Relaxed structures: Rb2AcYSe4

In Rb2AcYSe4, one Se atom in 16 (next to 2 Ac, 3 Rb and 1 Y) was replaced by Cl, As or I. All runs used one cell of 32 atoms, in which the atoms and the lattice relaxed.

Rb2AcYSe4 (P2/m), relaxed in PBEsol (VASP):
{"group": "P2/m", "cell": {"a": 7.569, "b": 4.361, "c": 8.273, "beta": 107.65}, "sites": [["Ac", "1g", 0.5, 0, 0.5], ["Rb", "1a", 0, 0, 0], ["Rb", "1e", 0.5, 0.5, 0], ["Se", "2m", 0.2167, 0, 0.6988], ["Se", "2n", 0.2459, 0.5, 0.2937], ["Y", "1f", 0, 0.5, 0.5]]}

Cl substituting for Se (next to 2 Ac, 3 Rb and 1 Y) in Rb2AcYSe4 (P2/m), 1 in 16, relaxed in r2SCAN (VASP):
32
Lattice="5.1066 0 7.9731 -7.6405 8.7732 0.0021 -7.6405 -8.7732 0.0021" pbc="T T T"
Rb -7.636 -0.013 0.006
Rb -3.839 2.193 0.001
Rb -7.636 4.4 0.006
Se -6.492 -2.236 2.317
Se -6.508 2.193 2.315
Se -6.492 6.623 2.317
Cl -6.494 -6.58 2.377
Se -2.442 -4.39 2.385
Se -10.083 0.003 2.387
Se -2.399 0.038 2.401
Se -2.399 4.348 2.401
Ac -5.044 -4.342 4.032
Y -8.899 -2.205 3.977
Y -1.259 -2.182 3.975
Ac -5.105 -0.004 3.966
Y -8.901 2.193 3.978
Ac -5.105 4.391 3.966
Ac -5.044 8.729 4.032
Y -1.389 2.193 4.077
Se -3.686 -6.58 5.643
Se -7.746 -4.416 5.553
Se -7.755 -0.003 5.576
Se -0.105 0.03 5.551
Se -7.755 4.39 5.576
Se -3.67 -2.193 5.653
Se -3.712 2.193 5.674
Se -3.67 6.58 5.653
Rb -6.319 2.193 7.939
Rb -2.522 -8.754 7.968
Rb -2.522 -4.405 7.968
Rb -6.348 -2.209 7.971
Rb 1.292 -2.178 7.969

Cl substituting for Se (next to 2 Ac, 3 Rb and 1 Y) in Rb2AcYSe4 (P2/m), 1 in 16, relaxed in PBEsol (VASP):
32
Lattice="5.042 0 7.8843 -7.543 8.6597 0.0015 -7.543 -8.6597 0.0015" pbc="T T T"
Rb -7.538 -0.012 0.005
Rb -3.79 2.165 0
Rb -7.538 4.342 0.005
Se -6.413 -2.207 2.282
Se -6.429 2.165 2.281
Se -6.413 6.536 2.282
Cl -6.431 -6.495 2.363
Se -2.408 -4.333 2.352
Se -9.951 0.003 2.353
Se -2.367 0.036 2.366
Se -2.367 4.294 2.366
Y -8.786 -2.175 3.932
Y -1.243 -2.155 3.931
Ac -5.038 -0.004 3.92
Y -8.787 2.165 3.934
Ac -5.038 4.334 3.92
Ac -4.983 -4.291 3.984
Y -1.358 2.165 4.023
Ac -4.983 8.621 3.984
Se -7.651 -4.354 5.5
Se -7.658 -0.002 5.52
Se -0.108 0.024 5.499
Se -7.658 4.332 5.52
Se -3.633 -6.495 5.59
Se -3.619 -2.167 5.595
Se -3.656 2.165 5.613
Se -3.619 6.496 5.595
Rb -6.228 2.165 7.841
Rb -2.491 -8.644 7.878
Rb -2.491 -4.346 7.878
Rb -6.266 -2.179 7.883
Rb 1.277 -2.151 7.882

As substituting for Se (next to 2 Ac, 3 Rb and 1 Y) in Rb2AcYSe4 (P2/m), 1 in 16, spin-polarized, relaxed in r2SCAN (VASP):
32
Lattice="5.1532 0 8.0213 -7.6847 8.7917 -0.0143 -7.6847 -8.7917 -0.0143" pbc="T T T"
Rb -11.53 -2.183 -0.016
Rb -3.845 -2.213 -0.002
Rb -7.686 -0.008 -0.012
Rb -3.823 2.198 0
Rb -7.686 4.403 -0.012
As -6.584 -6.594 2.32
Se -6.524 -2.235 2.349
Se -6.527 2.198 2.338
Se -6.524 6.631 2.349
Se -2.418 -4.392 2.425
Se -10.103 -0.004 2.41
Se -2.431 -0.008 2.424
Se -2.431 4.404 2.424
Ac -5.09 -8.77 4.016
Ac -5.09 -4.418 4.016
Y -8.944 -2.202 3.987
Y -1.259 -2.194 4.002
Ac -5.113 -0.005 3.985
Y -8.94 2.198 3.986
Y -1.291 2.198 4.035
Ac -5.113 4.401 3.985
Se -7.787 -4.387 5.585
Se -3.689 -2.205 5.638
Se -7.781 -0.006 5.566
Se -0.103 -0.009 5.599
Se -7.781 4.402 5.566
Se -3.689 6.601 5.638
Se -3.652 -6.594 5.66
Se -3.72 2.198 5.656
Rb -2.547 -4.379 7.977
Rb -6.363 2.198 7.991
Rb -2.547 8.774 7.977

As substituting for Se (next to 2 Ac, 3 Rb and 1 Y) in Rb2AcYSe4 (P2/m), 1 in 16, spin-polarized, relaxed in PBEsol (VASP):
32
Lattice="5.0879 0 7.9261 -7.5879 8.6826 -0.0137 -7.5879 -8.6826 -0.0137" pbc="T T T"
Rb -11.384 -2.156 -0.016
Rb -3.796 -2.185 -0.002
Rb -7.592 -0.007 -0.012
Rb -3.774 2.171 -0.003
Rb -7.592 4.349 -0.012
As -6.501 -6.512 2.308
Se -6.446 -2.204 2.312
Se -6.448 2.171 2.301
Se -6.446 6.545 2.312
Se -2.387 -4.337 2.389
Se -9.975 -0.004 2.375
Se -2.393 -0.005 2.389
Se -2.393 4.346 2.389
Y -8.831 -2.172 3.939
Ac -5.048 -0.003 3.936
Y -8.83 2.171 3.938
Ac -5.048 4.345 3.936
Ac -5.032 -8.659 3.963
Ac -5.032 -4.364 3.963
Y -1.243 -2.17 3.953
Y -1.271 2.171 3.99
Se -7.694 -4.328 5.527
Se -7.684 -0.005 5.505
Se -0.106 -0.013 5.54
Se -7.684 4.347 5.505
Se -3.602 -6.512 5.598
Se -3.639 -2.18 5.577
Se -3.672 2.171 5.598
Se -3.639 6.522 5.577
Rb -2.511 -4.331 7.886
Rb -6.294 2.171 7.904
Rb -2.511 8.672 7.886

I substituting for Se (next to 2 Ac, 3 Rb and 1 Y) in Rb2AcYSe4 (P2/m), 1 in 16, relaxed in r2SCAN (VASP):
32
Lattice="5.1509 0 8.043 -7.679 8.8198 -0.0158 -7.679 -8.8198 -0.0158" pbc="T T T"
Rb -11.534 -2.185 -0.004
Rb -3.855 -2.225 0.012
Rb -7.661 0.006 0.009
Rb -3.84 2.205 0.002
Rb -7.661 4.404 0.009
I -6.511 -6.615 2.136
Se -6.506 -2.247 2.347
Se -6.549 2.205 2.328
Se -6.506 6.656 2.347
Se -2.43 -4.397 2.435
Se -10.109 -0.013 2.419
Se -2.418 0.034 2.433
Se -2.418 4.376 2.433
Y -8.919 -2.239 3.989
Y -1.24 -2.171 4.005
Ac -5.138 0.013 3.976
Y -8.944 2.205 4.007
Ac -5.138 4.397 3.976
Ac -5.012 -4.304 4.115
Y -1.428 2.205 4.133
Ac -5.012 8.714 4.115
Se -7.766 -4.445 5.574
Se -7.791 -0.011 5.59
Se -0.087 0.035 5.59
Se -7.791 4.421 5.59
Se -3.693 -6.615 5.683
Se -3.671 -2.118 5.687
Se -3.735 2.205 5.71
Se -3.671 6.528 5.687
Rb -2.59 -4.269 7.938
Rb -6.248 2.205 7.935
Rb -2.59 8.678 7.938

I substituting for Se (next to 2 Ac, 3 Rb and 1 Y) in Rb2AcYSe4 (P2/m), 1 in 16, relaxed in PBEsol (VASP):
32
Lattice="5.0867 0 7.9539 -7.5797 8.703 -0.0179 -7.5797 -8.703 -0.0179" pbc="T T T"
Rb -11.381 -2.155 -0.009
Rb -3.802 -2.197 0.009
Rb -7.563 0.007 0.005
Rb -3.789 2.176 0.002
Rb -7.563 4.345 0.005
I -6.44 -6.527 2.124
Se -6.423 -2.221 2.308
Se -6.468 2.176 2.288
Se -6.423 6.573 2.308
Se -2.395 -4.339 2.399
Se -9.975 -0.013 2.381
Se -2.38 0.035 2.397
Se -2.38 4.317 2.397
Y -8.803 -2.209 3.941
Ac -5.069 0.013 3.925
Ac -5.069 4.339 3.925
Y -1.223 -2.142 3.959
Y -8.828 2.176 3.957
Ac -4.948 -4.25 4.067
Y -1.403 2.176 4.087
Ac -4.948 8.602 4.067
Se -7.667 -4.385 5.519
Se -7.69 -0.011 5.529
Se -0.087 0.033 5.537
Se -7.69 4.362 5.529
Se -3.639 -6.527 5.629
Se -3.616 -2.086 5.628
Se -3.616 6.438 5.628
Se -3.691 2.176 5.653
Rb -2.55 -4.217 7.848
Rb -6.177 2.176 7.848
Rb -2.55 8.568 7.848
